Relaxed structures: Au5Cu3Sn8

In Au5Cu3Sn8, one Sn atom in 24 (site 6 of 8) was replaced by Al or Pb. All runs used one cell of 48 atoms, in which the atoms and the lattice relaxed.

Au5Cu3Sn8 (P3m1), relaxed in r2SCAN:
{"group": "P3m1", "cell": {"a": 4.284, "c": 21.413}, "sites": [["Au", "1a", 0, 0, 0.0021], ["Au", "1a", 0, 0, 0.1351], ["Au", "1a", 0, 0, 0.4926], ["Au", "1a", 0, 0, 0.626], ["Au", "1a", 0, 0, 0.8692], ["Cu", "1a", 0, 0, 0.2571], ["Cu", "1a", 0, 0, 0.3705], ["Cu", "1a", 0, 0, 0.7477], ["Sn", "1b", "1/3", "2/3", 0.0682], ["Sn", "1b", "1/3", "2/3", 0.3138], ["Sn", "1b", "1/3", "2/3", 0.5592], ["Sn", "1b", "1/3", "2/3", 0.8037], ["Sn", "1c", "2/3", "1/3", 0.2011], ["Sn", "1c", "2/3", "1/3", 0.4264], ["Sn", "1c", "2/3", "1/3", 0.6917], ["Sn", "1c", "2/3", "1/3", 0.9359]]}

Au5Cu3Sn8 (P3m1), relaxed in PBEsol:
{"group": "P3m1", "cell": {"a": 4.262, "c": 21.249}, "sites": [["Au", "1a", 0, 0, 0.0021], ["Au", "1a", 0, 0, 0.1348], ["Au", "1a", 0, 0, 0.4927], ["Au", "1a", 0, 0, 0.6258], ["Au", "1a", 0, 0, 0.8694], ["Cu", "1a", 0, 0, 0.2569], ["Cu", "1a", 0, 0, 0.3705], ["Cu", "1a", 0, 0, 0.7477], ["Sn", "1b", "1/3", "2/3", 0.0682], ["Sn", "1b", "1/3", "2/3", 0.3137], ["Sn", "1b", "1/3", "2/3", 0.5591], ["Sn", "1b", "1/3", "2/3", 0.8039], ["Sn", "1c", "2/3", "1/3", 0.2011], ["Sn", "1c", "2/3", "1/3", 0.4264], ["Sn", "1c", "2/3", "1/3", 0.6915], ["Sn", "1c", "2/3", "1/3", 0.9359]]}

Au5Cu3Sn8 (P3m1), relaxed in HSE06:
{"group": "P3m1", "cell": {"a": 4.292, "c": 21.465}, "sites": [["Au", "1a", 0, 0, 0.002], ["Au", "1a", 0, 0, 0.134], ["Au", "1a", 0, 0, 0.4932], ["Au", "1a", 0, 0, 0.6259], ["Au", "1a", 0, 0, 0.8699], ["Cu", "1a", 0, 0, 0.2563], ["Cu", "1a", 0, 0, 0.3708], ["Cu", "1a", 0, 0, 0.7479], ["Sn", "1b", "1/3", "2/3", 0.068], ["Sn", "1b", "1/3", "2/3", 0.3135], ["Sn", "1b", "1/3", "2/3", 0.5595], ["Sn", "1b", "1/3", "2/3", 0.8053], ["Sn", "1c", "2/3", "1/3", 0.1996], ["Sn", "1c", "2/3", "1/3", 0.4275], ["Sn", "1c", "2/3", "1/3", 0.6907], ["Sn", "1c", "2/3", "1/3", 0.9358]]}

Al substituting for Sn (site 6 of 8) in Au5Cu3Sn8 (P3m1), 1 in 24, relaxed in r2SCAN:
{"group": "P31m", "cell": {"a": 7.385, "c": 21.43}, "sites": [["Al", "1a", 0, 0, 0.5716], ["Au", "3c", 0, 0.6661, 0.3753], ["Au", "3c", 0, 0.6664, 0.9977], ["Au", "3c", 0, 0.6666, 0.1312], ["Au", "3c", 0, 0.6671, 0.8642], ["Au", "3c", 0, 0.6835, 0.5094], ["Cu", "3c", 0, 0.6648, 0.742], ["Cu", "3c", 0, 0.6672, 0.2531], ["Cu", "3c", 0, 0.6768, 0.6288], ["Sn", "1a", 0, 0, 0.0638], ["Sn", "1a", 0, 0, 0.3103], ["Sn", "1a", 0, 0, 0.7975], ["Sn", "2b", "1/3", "2/3", 0.064], ["Sn", "2b", "1/3", "2/3", 0.3088], ["Sn", "2b", "1/3", "2/3", 0.5728], ["Sn", "2b", "1/3", "2/3", 0.7981], ["Sn", "3c", 0, 0.3327, 0.6838], ["Sn", "3c", 0, 0.3332, 0.9313], ["Sn", "3c", 0, 0.3332, 0.1971], ["Sn", "3c", 0, 0.3366, 0.4424]]}

Al substituting for Sn (site 6 of 8) in Au5Cu3Sn8 (P3m1), 1 in 24, relaxed in PBEsol:
{"group": "P31m", "cell": {"a": 7.35, "c": 21.263}, "sites": [["Al", "1a", 0, 0, 0.5718], ["Au", "3c", 0, 0.6663, 0.9977], ["Au", "3c", 0, 0.6666, 0.3754], ["Au", "3c", 0, 0.6667, 0.1309], ["Au", "3c", 0, 0.6673, 0.8646], ["Au", "3c", 0, 0.6834, 0.5091], ["Cu", "3c", 0, 0.6648, 0.7422], ["Cu", "3c", 0, 0.6671, 0.253], ["Cu", "3c", 0, 0.6767, 0.6288], ["Sn", "1a", 0, 0, 0.0637], ["Sn", "1a", 0, 0, 0.3102], ["Sn", "1a", 0, 0, 0.7975], ["Sn", "2b", "1/3", "2/3", 0.064], ["Sn", "2b", "1/3", "2/3", 0.309], ["Sn", "2b", "1/3", "2/3", 0.5725], ["Sn", "2b", "1/3", "2/3", 0.7984], ["Sn", "3c", 0, 0.3332, 0.1968], ["Sn", "3c", 0, 0.3332, 0.684], ["Sn", "3c", 0, 0.3333, 0.9312], ["Sn", "3c", 0, 0.3375, 0.4424]]}

Al substituting for Sn (site 6 of 8) in Au5Cu3Sn8 (P3m1), 1 in 24, relaxed in HSE06:
{"group": "P31m", "cell": {"a": 7.401, "c": 21.466}, "sites": [["Al", "1a", 0, 0, 0.5698], ["Au", "3c", 0, 0.6657, 0.3753], ["Au", "3c", 0, 0.6664, 0.9979], ["Au", "3c", 0, 0.6666, 0.1305], ["Au", "3c", 0, 0.667, 0.8654], ["Au", "3c", 0, 0.6828, 0.5086], ["Cu", "3c", 0, 0.6649, 0.7428], ["Cu", "3c", 0, 0.6675, 0.2528], ["Cu", "3c", 0, 0.677, 0.6284], ["Sn", "1a", 0, 0, 0.0638], ["Sn", "1a", 0, 0, 0.3115], ["Sn", "1a", 0, 0, 0.7993], ["Sn", "2b", "1/3", "2/3", 0.0641], ["Sn", "2b", "1/3", "2/3", 0.3097], ["Sn", "2b", "1/3", "2/3", 0.5716], ["Sn", "2b", "1/3", "2/3", 0.7999], ["Sn", "3c", 0, 0.3332, 0.9316], ["Sn", "3c", 0, 0.3333, 0.1954], ["Sn", "3c", 0, 0.3334, 0.6842], ["Sn", "3c", 0, 0.3367, 0.442]]}

Pb substituting for Sn (site 6 of 8) in Au5Cu3Sn8 (P3m1), 1 in 24, relaxed in r2SCAN:
{"group": "P31m", "cell": {"a": 7.432, "c": 21.431}, "sites": [["Au", "3c", 0, 0.6568, 0.5065], ["Au", "3c", 0, 0.6652, 0.3734], ["Au", "3c", 0, 0.6663, 0.8653], ["Au", "3c", 0, 0.6666, 0.1307], ["Au", "3c", 0, 0.6669, 0.998], ["Cu", "3c", 0, 0.6579, 0.6302], ["Cu", "3c", 0, 0.6667, 0.7435], ["Cu", "3c", 0, 0.6667, 0.2519], ["Pb", "1a", 0, 0, 0.5739], ["Sn", "1a", 0, 0, 0.0641], ["Sn", "1a", 0, 0, 0.308], ["Sn", "1a", 0, 0, 0.7997], ["Sn", "2b", "1/3", "2/3", 0.064], ["Sn", "2b", "1/3", "2/3", 0.3081], ["Sn", "2b", "1/3", "2/3", 0.5738], ["Sn", "2b", "1/3", "2/3", 0.7988], ["Sn", "3c", 0, 0.3288, 0.4398], ["Sn", "3c", 0, 0.3319, 0.6874], ["Sn", "3c", 0, 0.3334, 0.9321], ["Sn", "3c", 0, 0.3335, 0.196]]}

Pb substituting for Sn (site 6 of 8) in Au5Cu3Sn8 (P3m1), 1 in 24, relaxed in PBEsol:
{"group": "P31m", "cell": {"a": 7.394, "c": 21.255}, "sites": [["Au", "3c", 0, 0.6572, 0.5064], ["Au", "3c", 0, 0.6649, 0.3735], ["Au", "3c", 0, 0.6664, 0.8656], ["Au", "3c", 0, 0.6665, 0.1304], ["Au", "3c", 0, 0.667, 0.998], ["Cu", "3c", 0, 0.6583, 0.63], ["Cu", "3c", 0, 0.6665, 0.7436], ["Cu", "3c", 0, 0.6668, 0.2519], ["Pb", "1a", 0, 0, 0.5737], ["Sn", "1a", 0, 0, 0.0641], ["Sn", "1a", 0, 0, 0.3082], ["Sn", "1a", 0, 0, 0.7999], ["Sn", "2b", "1/3", "2/3", 0.064], ["Sn", "2b", "1/3", "2/3", 0.3081], ["Sn", "2b", "1/3", "2/3", 0.5737], ["Sn", "2b", "1/3", "2/3", 0.7993], ["Sn", "3c", 0, 0.3287, 0.4401], ["Sn", "3c", 0, 0.3317, 0.6873], ["Sn", "3c", 0, 0.3334, 0.932], ["Sn", "3c", 0, 0.3335, 0.1958]]}

Pb substituting for Sn (site 6 of 8) in Au5Cu3Sn8 (P3m1), 1 in 24, relaxed in HSE06:
{"group": "P31m", "cell": {"a": 7.447, "c": 21.479}, "sites": [["Au", "3c", 0, 0.6571, 0.5058], ["Au", "3c", 0, 0.665, 0.3734], ["Au", "3c", 0, 0.6662, 0.8664], ["Au", "3c", 0, 0.6665, 0.13], ["Au", "3c", 0, 0.6671, 0.9981], ["Cu", "3c", 0, 0.6582, 0.6298], ["Cu", "3c", 0, 0.6665, 0.7442], ["Cu", "3c", 0, 0.6669, 0.2517], ["Pb", "1a", 0, 0, 0.5729], ["Sn", "1a", 0, 0, 0.0642], ["Sn", "1a", 0, 0, 0.3092], ["Sn", "1a", 0, 0, 0.8014], ["Sn", "2b", "1/3", "2/3", 0.0641], ["Sn", "2b", "1/3", "2/3", 0.3089], ["Sn", "2b", "1/3", "2/3", 0.5725], ["Sn", "2b", "1/3", "2/3", 0.8006], ["Sn", "3c", 0, 0.3286, 0.4395], ["Sn", "3c", 0, 0.3317, 0.6876], ["Sn", "3c", 0, 0.3334, 0.9324], ["Sn", "3c", 0, 0.3336, 0.1944]]}
